Relaxed structures: ZrTiSi2O8

In ZrTiSi2O8, one Ti atom in 4 was replaced by Nb, Hf or Ta. All runs used one cell of 48 atoms, in which the atoms and the lattice relaxed.

ZrTiSi2O8 (Cm), relaxed in r2SCAN:
{"group": "Cm", "cell": {"a": 11.941, "b": 3.636, "c": 6.891, "beta": 112.85}, "sites": [["O", "2a", 0.0709, 0, 0.9579], ["O", "2a", 0.1071, 0, 0.392], ["O", "2a", 0.1641, 0.5, 0.7335], ["O", "2a", 0.1925, 0.5, 0.2314], ["O", "2a", 0.3111, 0, 0.7371], ["O", "2a", 0.3138, 0, 0.2894], ["O", "2a", 0.3916, 0.5, 0.113], ["O", "2a", 0.4403, 0.5, 0.5519], ["Si", "2a", 0.1607, 0, 0.2083], ["Si", "2a", 0.3452, 0.5, 0.3017], ["Ti", "2a", 0.1226, 0, 0.6597], ["Zr", "2a", 0.3801, 0.5, 0.8243]]}

ZrTiSi2O8 (Cm), relaxed in PBEsol:
{"group": "Cm", "cell": {"a": 11.867, "b": 3.641, "c": 6.879, "beta": 112.59}, "sites": [["O", "2a", 0.0706, 0, 0.9545], ["O", "2a", 0.1065, 0, 0.3939], ["O", "2a", 0.1659, 0.5, 0.7349], ["O", "2a", 0.1913, 0.5, 0.23], ["O", "2a", 0.3106, 0, 0.7367], ["O", "2a", 0.3143, 0, 0.2894], ["O", "2a", 0.3934, 0.5, 0.1128], ["O", "2a", 0.4403, 0.5, 0.554], ["Si", "2a", 0.1595, 0, 0.2069], ["Si", "2a", 0.3458, 0.5, 0.3022], ["Ti", "2a", 0.1235, 0, 0.6626], ["Zr", "2a", 0.3786, 0.5, 0.8223]]}

ZrTiSi2O8 (Cm), relaxed in r2SCAN+D3(BJ)-ATM:
{"group": "Cm", "cell": {"a": 11.912, "b": 3.629, "c": 6.874, "beta": 112.79}, "sites": [["O", "2a", 0.0712, 0, 0.9571], ["O", "2a", 0.1067, 0, 0.3923], ["O", "2a", 0.1645, 0.5, 0.735], ["O", "2a", 0.1922, 0.5, 0.2312], ["O", "2a", 0.3109, 0, 0.7356], ["O", "2a", 0.3139, 0, 0.2894], ["O", "2a", 0.3921, 0.5, 0.1131], ["O", "2a", 0.4402, 0.5, 0.5521], ["Si", "2a", 0.1605, 0, 0.2083], ["Si", "2a", 0.3453, 0.5, 0.3016], ["Ti", "2a", 0.1226, 0, 0.6608], ["Zr", "2a", 0.38, 0.5, 0.8236]]}

Nb substituting for Ti in ZrTiSi2O8 (Cm), 1 in 4, spin-polarized, relaxed in PBEsol:
48
Lattice="0 -7.302 0 2.2535 -3.651 -6.5092 9.6671 3.651 5.7568" pbc="T T T"
Si 3.689 -7.302 -5.268
Si 3.703 -3.651 -5.294
O 4.028 -9.128 -5.166
O 4.028 -5.476 -5.166
O 2.641 -3.651 -4.052
O 2.645 -7.302 -4.022
O 6.256 -5.474 -3.247
O 6.256 -1.828 -3.247
Ti 8.21 -5.483 -2.673
Ti 8.21 -1.819 -2.673
Ti 2.236 -7.302 -2.264
O 8.532 -7.302 -2.222
Nb 2.19 -3.651 -2.226
O 8.562 -3.651 -2.21
O 4.314 -7.302 -1.927
O 4.311 -3.651 -1.938
O 2.565 -5.48 -1.785
O 2.565 -1.822 -1.785
Zr 4.961 -5.483 -1.441
Zr 4.961 -1.819 -1.441
O 6.909 -5.468 -0.722
O 6.909 -1.834 -0.722
O 0.931 -7.302 -0.349
O 0.919 -3.651 -0.343
O 10.389 -3.651 0.076
O 10.384 0 0.054
O 4.431 -5.468 0.423
O 4.431 -1.834 0.423
Si 7.395 -5.471 0.854
Si 7.395 -1.831 0.854
O 7.732 -3.651 0.981
O 7.715 0 0.961
O 9.046 -5.482 1.264
Si 9.396 -3.651 1.339
O 9.046 -1.82 1.264
Si 9.375 0 1.301
O 3.091 -3.651 1.633
O 3.099 0 1.625
Si 3.446 -5.474 1.696
Si 3.446 -1.828 1.696
O 6.336 -5.477 2.088
O 6.336 -1.825 2.088
O 9.956 -3.651 2.898
O 9.92 0 2.885
O 8.013 -1.833 4.166
O 8.013 1.833 4.166
Zr 8.623 -3.651 4.685
Zr 8.551 0 4.703

Nb substituting for Ti in ZrTiSi2O8 (Cm), 1 in 4, spin-polarized, relaxed in r2SCAN+D3(BJ)-ATM:
48
Lattice="0 -7.2746 0 2.2851 -3.6373 -6.4995 9.7082 3.6373 5.7154" pbc="T T T"
Si 3.753 -7.275 -5.254
Si 3.748 -3.637 -5.262
O 4.09 -9.085 -5.157
O 4.09 -5.464 -5.157
O 2.689 -3.637 -4.059
O 2.686 -7.275 -4.031
O 6.326 -5.445 -3.279
O 6.326 -1.83 -3.279
Ti 8.24 -5.463 -2.709
Ti 8.24 -1.811 -2.709
Ti 2.24 -7.275 -2.301
O 8.538 -7.275 -2.267
Nb 2.173 -3.637 -2.203
O 8.603 -3.637 -2.249
O 4.373 -7.275 -1.982
O 4.385 -3.637 -1.962
O 2.594 -5.491 -1.812
O 2.594 -1.783 -1.812
Zr 4.998 -5.459 -1.455
Zr 4.998 -1.816 -1.455
O 6.959 -5.444 -0.735
O 6.959 -1.831 -0.735
O 0.94 -7.275 -0.323
O 0.902 -3.637 -0.305
O 10.401 0 0.036
O 10.42 -3.637 0.061
O 4.462 -5.452 0.412
O 4.462 -1.822 0.412
Si 7.443 -5.452 0.831
Si 7.443 -1.822 0.831
O 7.758 0 0.939
O 7.77 -3.637 0.968
O 9.081 -5.458 1.245
O 9.081 -1.817 1.245
Si 9.43 -3.637 1.311
Si 9.41 0 1.287
O 3.121 -3.637 1.62
O 3.119 0 1.595
Si 3.469 -5.458 1.665
Si 3.469 -1.816 1.665
O 6.39 -5.46 2.066
O 6.39 -1.814 2.066
O 10.018 -3.637 2.855
O 9.918 0 2.863
O 8.03 -1.837 4.164
O 8.03 1.837 4.164
Zr 8.687 -3.637 4.687
Zr 8.596 0 4.683

Hf substituting for Ti in ZrTiSi2O8 (Cm), 1 in 4, relaxed in r2SCAN:
48
Lattice="0 -7.3107 0 2.2807 -3.6553 -6.5139 9.7253 3.6553 5.7408" pbc="T T T"
Si 3.752 -7.311 -5.274
Si 3.715 -3.655 -5.275
O 4.079 -9.124 -5.171
O 4.079 -5.497 -5.171
O 2.653 -3.655 -4.076
O 2.686 -7.311 -4.049
O 6.321 -5.459 -3.285
O 6.321 -1.852 -3.285
Ti 8.24 -5.493 -2.718
Ti 8.24 -1.817 -2.718
Ti 2.261 -7.311 -2.315
O 8.527 -7.311 -2.285
O 8.615 -3.655 -2.268
Hf 2.203 -3.655 -2.188
O 4.453 -7.311 -2.031
O 4.358 -3.655 -1.907
O 2.649 -5.582 -1.768
O 2.649 -1.729 -1.768
Zr 4.998 -5.501 -1.439
Zr 4.998 -1.809 -1.439
O 6.968 -5.469 -0.724
O 6.968 -1.842 -0.724
O 0.914 -7.311 -0.317
O 0.922 -3.655 -0.326
O 10.391 0 0.036
O 10.437 -3.655 0.063
O 4.469 -5.521 0.434
O 4.469 -1.79 0.434
Si 7.461 -5.476 0.839
Si 7.461 -1.834 0.839
O 7.792 -3.655 0.975
O 7.767 0 0.957
O 9.096 -5.484 1.256
Si 9.45 -3.655 1.321
O 9.096 -1.827 1.256
Si 9.418 0 1.304
O 3.129 -3.655 1.597
O 3.082 0 1.624
Si 3.46 -5.498 1.675
Si 3.46 -1.813 1.675
O 6.407 -5.477 2.077
O 6.407 -1.834 2.077
O 10.043 -3.655 2.867
O 9.934 0 2.875
O 8.033 -1.848 4.193
O 8.033 1.848 4.193
Zr 8.692 -3.655 4.705
Zr 8.588 0 4.691

Hf substituting for Ti in ZrTiSi2O8 (Cm), 1 in 4, relaxed in PBEsol:
48
Lattice="0 -7.3149 0 2.2598 -3.6575 -6.5128 9.6806 3.6575 5.7555" pbc="T T T"
Si 3.713 -7.315 -5.272
Si 3.679 -3.657 -5.28
O 4.041 -9.13 -5.172
O 4.041 -5.5 -5.172
O 2.616 -3.657 -4.071
O 2.654 -7.315 -4.031
O 6.28 -5.465 -3.264
O 6.28 -1.85 -3.264
Ti 8.199 -5.496 -2.692
Ti 8.199 -1.819 -2.692
Ti 2.252 -7.315 -2.293
O 8.504 -7.315 -2.267
Hf 2.192 -3.657 -2.177
O 8.575 -3.657 -2.249
O 4.412 -7.315 -2.027
O 4.335 -3.657 -1.914
O 2.648 -5.58 -1.755
O 2.648 -1.735 -1.755
Zr 4.958 -5.504 -1.444
Zr 4.958 -1.811 -1.444
O 6.931 -5.474 -0.734
O 6.931 -1.84 -0.734
O 0.908 -7.315 -0.337
O 0.911 -3.657 -0.336
O 10.348 0 0.041
O 10.399 -3.657 0.074
O 4.467 -5.518 0.437
O 4.467 -1.797 0.437
Si 7.411 -5.481 0.842
Si 7.411 -1.834 0.842
O 7.74 -3.657 0.979
O 7.717 0 0.961
O 9.054 -5.487 1.27
Si 9.407 -3.657 1.338
O 9.054 -1.828 1.27
Si 9.376 0 1.32
O 3.118 -3.657 1.605
O 3.076 0 1.626
Si 3.45 -5.499 1.683
Si 3.45 -1.816 1.683
O 6.365 -5.482 2.097
O 6.365 -1.833 2.097
O 9.991 -3.657 2.894
O 9.881 0 2.902
O 7.991 -1.846 4.201
O 7.991 1.846 4.201
Zr 8.636 -3.657 4.704
Zr 8.539 0 4.697

Hf substituting for Ti in ZrTiSi2O8 (Cm), 1 in 4, relaxed in r2SCAN+D3(BJ)-ATM:
48
Lattice="0 -7.2938 0 2.2729 -3.6469 -6.4996 9.7048 3.6469 5.7326" pbc="T T T"
Si 3.738 -7.294 -5.259
Si 3.704 -3.647 -5.264
O 4.065 -9.103 -5.159
O 4.065 -5.484 -5.159
O 2.641 -3.647 -4.068
O 2.673 -7.294 -4.036
O 6.304 -5.447 -3.274
O 6.304 -1.847 -3.274
Ti 8.219 -5.48 -2.702
Ti 8.219 -1.814 -2.702
Ti 2.252 -7.294 -2.301
O 8.511 -7.294 -2.267
O 8.593 -3.647 -2.251
Hf 2.196 -3.647 -2.18
O 4.439 -7.294 -2.034
O 4.35 -3.647 -1.914
O 2.645 -5.568 -1.753
O 2.645 -1.726 -1.753
Zr 4.986 -5.488 -1.439
Zr 4.986 -1.805 -1.439
O 6.955 -5.456 -0.725
O 6.955 -1.837 -0.725
O 0.915 -7.294 -0.322
O 0.919 -3.647 -0.325
O 10.37 0 0.039
O 10.417 -3.647 0.068
O 4.465 -5.505 0.435
O 4.465 -1.788 0.435
Si 7.441 -5.464 0.84
Si 7.441 -1.83 0.84
O 7.77 -3.647 0.975
O 7.746 0 0.957
O 9.076 -5.471 1.257
Si 9.428 -3.647 1.322
O 9.076 -1.823 1.257
Si 9.397 0 1.304
O 3.123 -3.647 1.596
O 3.079 0 1.62
Si 3.454 -5.484 1.672
Si 3.454 -1.81 1.672
O 6.389 -5.465 2.077
O 6.389 -1.829 2.077
O 10.019 -3.647 2.867
O 9.912 0 2.874
O 8.017 -1.843 4.178
O 8.017 1.843 4.178
Zr 8.672 -3.647 4.694
Zr 8.571 0 4.682

Ta substituting for Ti in ZrTiSi2O8 (Cm), 1 in 4, spin-polarized, relaxed in r2SCAN:
48
Lattice="0 -7.318 0 2.2694 -3.659 -6.5029 9.7073 3.659 5.7414" pbc="T T T"
Si 3.716 -7.318 -5.255
Si 3.739 -3.659 -5.284
O 4.06 -9.156 -5.165
O 4.06 -5.48 -5.165
O 2.678 -7.318 -4.041
O 2.674 -3.659 -4.039
O 6.286 -5.486 -3.264
O 6.286 -1.832 -3.264
Ti 8.245 -5.496 -2.687
Ti 8.245 -1.822 -2.687
Ti 2.2 -7.318 -2.244
O 8.57 -7.318 -2.228
Ta 2.205 -3.659 -2.237
O 8.595 -3.659 -2.228
O 4.371 -7.318 -1.916
O 4.298 -3.659 -1.919
O 2.577 -5.471 -1.8
O 2.577 -1.847 -1.8
Zr 4.994 -5.506 -1.436
Zr 4.994 -1.812 -1.436
O 6.946 -5.482 -0.713
O 6.946 -1.836 -0.713
O 0.957 -3.659 -0.357
O 0.923 -7.318 -0.324
O 10.415 -3.659 0.068
O 10.425 0 0.061
O 4.437 -5.488 0.423
O 4.437 -1.83 0.423
Si 7.439 -5.48 0.852
Si 7.439 -1.838 0.852
O 7.78 -3.659 0.968
O 7.757 0 0.968
O 9.082 -5.498 1.255
Si 9.429 -3.659 1.328
O 9.082 -1.82 1.255
Si 9.408 0 1.286
O 3.101 -3.659 1.608
O 3.105 0 1.63
Si 3.453 -5.485 1.684
Si 3.453 -1.833 1.684
O 6.378 -5.479 2.069
O 6.378 -1.839 2.069
O 9.963 -3.659 2.88
O 10 0 2.855
O 8.052 -1.832 4.163
O 8.052 1.832 4.163
Zr 8.653 -3.659 4.68
Zr 8.584 0 4.701

Ta substituting for Ti in ZrTiSi2O8 (Cm), 1 in 4, spin-polarized, relaxed in PBEsol:
48
Lattice="0 -7.3204 0 2.2437 -3.6602 -6.5036 9.6553 3.6602 5.7622" pbc="T T T"
Si 3.676 -7.32 -5.272
Si 3.685 -3.66 -5.297
O 4.006 -9.152 -5.168
O 4.006 -5.489 -5.168
O 2.639 -7.32 -4.025
O 2.638 -3.66 -4.034
O 6.223 -5.486 -3.233
O 6.223 -1.834 -3.233
Ti 8.193 -5.5 -2.649
Ti 8.193 -1.82 -2.649
Ti 2.224 -7.32 -2.261
O 8.531 -7.32 -2.191
Ta 2.191 -3.66 -2.218
O 8.556 -3.66 -2.186
O 4.301 -7.32 -1.905
O 4.263 -3.66 -1.895
O 2.556 -5.487 -1.789
O 2.556 -1.834 -1.789
Zr 4.952 -5.505 -1.428
Zr 4.952 -1.816 -1.428
O 6.893 -5.485 -0.708
O 6.893 -1.836 -0.708
O 0.93 -7.32 -0.356
O 0.95 -3.66 -0.374
O 10.391 -3.66 0.079
O 10.388 0 0.063
O 4.41 -5.493 0.429
O 4.41 -1.827 0.429
Si 7.384 -5.484 0.87
Si 7.384 -1.837 0.87
O 7.73 -3.66 0.981
O 7.707 0 0.977
O 9.041 -5.499 1.263
Si 9.389 -3.66 1.338
O 9.041 -1.822 1.263
Si 9.366 0 1.297
O 3.085 -3.66 1.629
O 3.08 0 1.642
Si 3.432 -5.49 1.705
Si 3.432 -1.83 1.705
O 6.32 -5.483 2.091
O 6.32 -1.838 2.091
O 9.936 -3.66 2.898
O 9.937 0 2.881
O 8.02 -1.836 4.148
O 8.02 1.836 4.148
Zr 8.6 -3.66 4.674
Zr 8.518 0 4.694

Ta substituting for Ti in ZrTiSi2O8 (Cm), 1 in 4, spin-polarized, relaxed in r2SCAN+D3(BJ)-ATM:
48
Lattice="0 -7.3019 0 2.262 -3.651 -6.4898 9.6856 3.651 5.7333" pbc="T T T"
Si 3.726 -3.651 -5.273
O 4.047 -9.136 -5.154
Si 3.703 -7.302 -5.243
O 4.047 -5.468 -5.154
O 2.666 -7.302 -4.03
O 2.662 -3.651 -4.031
O 6.269 -5.474 -3.255
O 6.269 -1.828 -3.255
Ti 8.221 -5.484 -2.674
Ti 8.221 -1.818 -2.674
Ti 2.193 -7.302 -2.233
O 8.549 -7.302 -2.212
Ta 2.197 -3.651 -2.227
O 8.572 -3.651 -2.213
O 4.359 -7.302 -1.921
O 4.29 -3.651 -1.925
O 2.574 -5.459 -1.786
O 2.574 -1.843 -1.786
Zr 4.982 -5.493 -1.436
Zr 4.982 -1.809 -1.436
O 6.932 -5.469 -0.713
O 6.932 -1.833 -0.713
O 0.955 -3.651 -0.357
O 0.923 -7.302 -0.326
O 10.395 -3.651 0.07
O 10.405 0 0.064
O 4.431 -5.475 0.423
O 4.431 -1.827 0.423
Si 7.419 -5.468 0.853
Si 7.419 -1.834 0.853
O 7.76 -3.651 0.968
O 7.736 0 0.967
O 9.062 -5.486 1.255
Si 9.408 -3.651 1.329
O 9.062 -1.816 1.255
Si 9.386 0 1.286
O 3.096 -3.651 1.606
O 3.1 0 1.627
Si 3.446 -5.473 1.681
Si 3.446 -1.829 1.681
O 6.358 -5.466 2.068
O 6.358 -1.836 2.068
O 9.94 -3.651 2.88
O 9.975 0 2.855
O 8.034 -1.828 4.148
O 8.034 1.828 4.148
Zr 8.632 -3.651 4.669
Zr 8.564 0 4.691
